Co3Ga2In2 (R-3m)

Co3Ga2In2 was derived from Co3Ga2Al2 (R-3m) by replacing Al by In.

Structure relaxed by r2SCAN in the program VASP. Relaxed separately: PBEsol (VASP) and the machine-learned potential PET-OMat-S.

Computing times, on virtual CPUs of a shared Intel Xeon server
Method | k-points | One run
r2SCAN (VASP) | 11×11×11 | not given
r2SCAN (GPAW) | 11×11×11 | 11 min on 8 CPUs
PBEsol (VASP) | 11×11×11 | not given
PET-OMat-S | n/a | under 1 s on 1 CPU
PBEsol+DMFT (w2dynamics) | 10×10×10 | not given
One run is the wall time to compute the 7-atom cell from scratch, at fixed geometry with those k-points, plus any analysis of its bands, orbitals and charges, which differs between methods. DMFT's k-points and times are for primitive cells, which can have fewer atoms, and one run covers its bands and all the iterations of its loop.

The properties listed below are for a state with no moment on Co. The density of states is a broadened average over interpolated bands, and can be 20% or more from the value at the Fermi level itself.

The crystal is trigonal (R-3m). Its primitive cell in extended XYZ format, in Å:
7
Lattice="-2.1345 3.697 0 2.1345 3.697 0 -2.1345 -1.2323 -6.5513" pbc="T T T"
In -2.134 1.232 -5.551
In 0 4.929 -1
Co 0 0 0
Co 0 2.465 -1.658
Co -2.134 3.697 -4.894
Ga 0 2.465 -4.019
Ga -2.134 3.697 -2.532

Formation energy (eV/atom): r2SCAN gives 0.077, PBEsol gives −0.048, PET-OMat-S gives −0.002
Volume per atom (Å³): r2SCAN gives 14.77, PBEsol gives 14.58, PET-OMat-S gives 15.32
Bulk modulus (GPa): PET-OMat-S gives 116
Density of states at E_F (states/eV per atom): r2SCAN gives 0.84, PBEsol gives 0.85

It has no band gap in r2SCAN, and the states at the Fermi level are mainly Co d. Dynamical mean-field theory (PBEsol+DMFT in w2dynamics; U = 7.3 eV and J = 0.88 eV on Co d) describes the paramagnet at 600 K. Such results depend on U and J. The paramagnet is a Fermi liquid. It has a mass enhancement of 1.5 and no large unscreened d moment.

At 0 K, PET-OMat-S finds no imaginary vibration in a supercell of 28 atoms. In r2SCAN it is unstable against its elements.